Relaxed structures: InAl3P2Sb2

In InAl3P2Sb2, every Al atom was replaced by B or Ga. Each began in the structure of InAl3P2Sb2, and the atoms and the lattice relaxed within its symmetry.

InAl3P2Sb2 (P3m1), relaxed in r2SCAN+D3(BJ)-ATM:
{"group": "P3m1", "cell": {"a": 4.166, "c": 13.759}, "sites": [["Al", "1b", "1/3", "2/3", 0.0007], ["Al", "1c", "2/3", "1/3", 0.266], ["Al", "1c", "2/3", "1/3", 0.7351], ["In", "1b", "1/3", "2/3", 0.5008], ["P", "1b", "1/3", "2/3", 0.6875], ["P", "1c", "2/3", "1/3", 0.4379], ["Sb", "1b", "1/3", "2/3", 0.1934], ["Sb", "1c", "2/3", "1/3", 0.9286]]}

InAl3P2Sb2 (P3m1), relaxed in HISS:
{"group": "P3m1", "cell": {"a": 4.16, "c": 13.73}, "sites": [["Al", "1b", "1/3", "2/3", 0.0007], ["Al", "1c", "2/3", "1/3", 0.2662], ["Al", "1c", "2/3", "1/3", 0.735], ["In", "1b", "1/3", "2/3", 0.5005], ["P", "1b", "1/3", "2/3", 0.6868], ["P", "1c", "2/3", "1/3", 0.4384], ["Sb", "1b", "1/3", "2/3", 0.1937], ["Sb", "1c", "2/3", "1/3", 0.9288]]}

InB3P2Sb2 (P3m1), relaxed in PBEsol:
{"group": "P3m1", "cell": {"a": 3.643, "c": 12.37}, "sites": [["B", "1b", "1/3", "2/3", 0.0016], ["B", "1c", "2/3", "1/3", 0.2493], ["B", "1c", "2/3", "1/3", 0.7536], ["In", "1b", "1/3", "2/3", 0.506], ["P", "1b", "1/3", "2/3", 0.7095], ["P", "1c", "2/3", "1/3", 0.4062], ["Sb", "1b", "1/3", "2/3", 0.1846], ["Sb", "1c", "2/3", "1/3", 0.9392]]}

InB3P2Sb2 (P3m1), relaxed in r2SCAN+D3(BJ)-ATM:
{"group": "P3m1", "cell": {"a": 3.658, "c": 12.391}, "sites": [["B", "1b", "1/3", "2/3", 0.0019], ["B", "1c", "2/3", "1/3", 0.2495], ["B", "1c", "2/3", "1/3", 0.7541], ["In", "1b", "1/3", "2/3", 0.5049], ["P", "1b", "1/3", "2/3", 0.7082], ["P", "1c", "2/3", "1/3", 0.4066], ["Sb", "1b", "1/3", "2/3", 0.1851], ["Sb", "1c", "2/3", "1/3", 0.9397]]}

InB3P2Sb2 (P3m1), relaxed in HSE06:
{"group": "P3m1", "cell": {"a": 3.662, "c": 12.377}, "sites": [["B", "1b", "1/3", "2/3", 0.002], ["B", "1c", "2/3", "1/3", 0.2486], ["B", "1c", "2/3", "1/3", 0.7549], ["In", "1b", "1/3", "2/3", 0.5035], ["P", "1b", "1/3", "2/3", 0.708], ["P", "1c", "2/3", "1/3", 0.4069], ["Sb", "1b", "1/3", "2/3", 0.1856], ["Sb", "1c", "2/3", "1/3", 0.9405]]}

InB3P2Sb2 (P3m1), relaxed in HISS:
{"group": "P3m1", "cell": {"a": 3.648, "c": 12.318}, "sites": [["B", "1b", "1/3", "2/3", 0.0021], ["B", "1c", "2/3", "1/3", 0.2486], ["B", "1c", "2/3", "1/3", 0.755], ["In", "1b", "1/3", "2/3", 0.503], ["P", "1b", "1/3", "2/3", 0.7073], ["P", "1c", "2/3", "1/3", 0.4075], ["Sb", "1b", "1/3", "2/3", 0.1859], ["Sb", "1c", "2/3", "1/3", 0.9406]]}

InGa3P2Sb2 (P3m1), relaxed in PBEsol:
{"group": "P3m1", "cell": {"a": 4.152, "c": 13.695}, "sites": [["Ga", "1b", "1/3", "2/3", 0.001], ["Ga", "1c", "2/3", "1/3", 0.2649], ["Ga", "1c", "2/3", "1/3", 0.7362], ["In", "1b", "1/3", "2/3", 0.5001], ["P", "1b", "1/3", "2/3", 0.6872], ["P", "1c", "2/3", "1/3", 0.4371], ["Sb", "1b", "1/3", "2/3", 0.1932], ["Sb", "1c", "2/3", "1/3", 0.9303]]}

InGa3P2Sb2 (P3m1), relaxed in r2SCAN+D3(BJ)-ATM:
{"group": "P3m1", "cell": {"a": 4.15, "c": 13.699}, "sites": [["Ga", "1b", "1/3", "2/3", 0.0011], ["Ga", "1c", "2/3", "1/3", 0.2646], ["Ga", "1c", "2/3", "1/3", 0.7368], ["In", "1b", "1/3", "2/3", 0.5], ["P", "1b", "1/3", "2/3", 0.6872], ["P", "1c", "2/3", "1/3", 0.4365], ["Sb", "1b", "1/3", "2/3", 0.1931], ["Sb", "1c", "2/3", "1/3", 0.9306]]}

InGa3P2Sb2 (P3m1), relaxed in HSE06:
{"group": "P3m1", "cell": {"a": 4.172, "c": 13.751}, "sites": [["Ga", "1b", "1/3", "2/3", 0.001], ["Ga", "1c", "2/3", "1/3", 0.2646], ["Ga", "1c", "2/3", "1/3", 0.7368], ["In", "1b", "1/3", "2/3", 0.4996], ["P", "1b", "1/3", "2/3", 0.6867], ["P", "1c", "2/3", "1/3", 0.437], ["Sb", "1b", "1/3", "2/3", 0.1934], ["Sb", "1c", "2/3", "1/3", 0.9308]]}

InGa3P2Sb2 (P3m1), relaxed in HISS:
{"group": "P3m1", "cell": {"a": 4.142, "c": 13.663}, "sites": [["Ga", "1b", "1/3", "2/3", 0.0011], ["Ga", "1c", "2/3", "1/3", 0.2644], ["Ga", "1c", "2/3", "1/3", 0.7372], ["In", "1b", "1/3", "2/3", 0.4996], ["P", "1b", "1/3", "2/3", 0.6866], ["P", "1c", "2/3", "1/3", 0.4368], ["Sb", "1b", "1/3", "2/3", 0.1933], ["Sb", "1c", "2/3", "1/3", 0.9309]]}

InGa3P2Sb2 (P3m1), held on the lattice of InAl3P2Sb2, relaxed in r2SCAN:
{"group": "P3m1", "cell": {"a": 4.183, "c": 13.803}, "sites": [["Ga", "1b", "1/3", "2/3", 0.0011], ["Ga", "1c", "2/3", "1/3", 0.2646], ["Ga", "1c", "2/3", "1/3", 0.737], ["In", "1b", "1/3", "2/3", 0.4997], ["P", "1b", "1/3", "2/3", 0.6869], ["P", "1c", "2/3", "1/3", 0.4364], ["Sb", "1b", "1/3", "2/3", 0.1934], ["Sb", "1c", "2/3", "1/3", 0.931]]}

InGa3P2Sb2 (P3m1), held on the lattice of InAl3P2Sb2, relaxed in PBEsol:
{"group": "P3m1", "cell": {"a": 4.169, "c": 13.748}, "sites": [["Ga", "1b", "1/3", "2/3", 0.001], ["Ga", "1c", "2/3", "1/3", 0.2649], ["Ga", "1c", "2/3", "1/3", 0.7363], ["In", "1b", "1/3", "2/3", 0.5], ["P", "1b", "1/3", "2/3", 0.687], ["P", "1c", "2/3", "1/3", 0.437], ["Sb", "1b", "1/3", "2/3", 0.1934], ["Sb", "1c", "2/3", "1/3", 0.9305]]}

InGa3P2Sb2 (P3m1), held on the lattice of InAl3P2Sb2, relaxed in r2SCAN+D3(BJ)-ATM:
{"group": "P3m1", "cell": {"a": 4.166, "c": 13.754}, "sites": [["Ga", "1b", "1/3", "2/3", 0.0011], ["Ga", "1c", "2/3", "1/3", 0.2646], ["Ga", "1c", "2/3", "1/3", 0.7369], ["In", "1b", "1/3", "2/3", 0.4998], ["P", "1b", "1/3", "2/3", 0.687], ["P", "1c", "2/3", "1/3", 0.4365], ["Sb", "1b", "1/3", "2/3", 0.1933], ["Sb", "1c", "2/3", "1/3", 0.9308]]}

InGa3P2Sb2 (P3m1), held on the lattice of InAl3P2Sb2, relaxed in HSE06:
{"group": "P3m1", "cell": {"a": 4.18, "c": 13.778}, "sites": [["Ga", "1b", "1/3", "2/3", 0.001], ["Ga", "1c", "2/3", "1/3", 0.2646], ["Ga", "1c", "2/3", "1/3", 0.7369], ["In", "1b", "1/3", "2/3", 0.4996], ["P", "1b", "1/3", "2/3", 0.6866], ["P", "1c", "2/3", "1/3", 0.437], ["Sb", "1b", "1/3", "2/3", 0.1935], ["Sb", "1c", "2/3", "1/3", 0.9308]]}

InGa3P2Sb2 (P3m1), held on the lattice of InAl3P2Sb2, relaxed in HISS:
{"group": "P3m1", "cell": {"a": 4.161, "c": 13.727}, "sites": [["Ga", "1b", "1/3", "2/3", 0.0011], ["Ga", "1c", "2/3", "1/3", 0.2644], ["Ga", "1c", "2/3", "1/3", 0.7373], ["In", "1b", "1/3", "2/3", 0.4995], ["P", "1b", "1/3", "2/3", 0.6864], ["P", "1c", "2/3", "1/3", 0.4368], ["Sb", "1b", "1/3", "2/3", 0.1935], ["Sb", "1c", "2/3", "1/3", 0.9311]]}
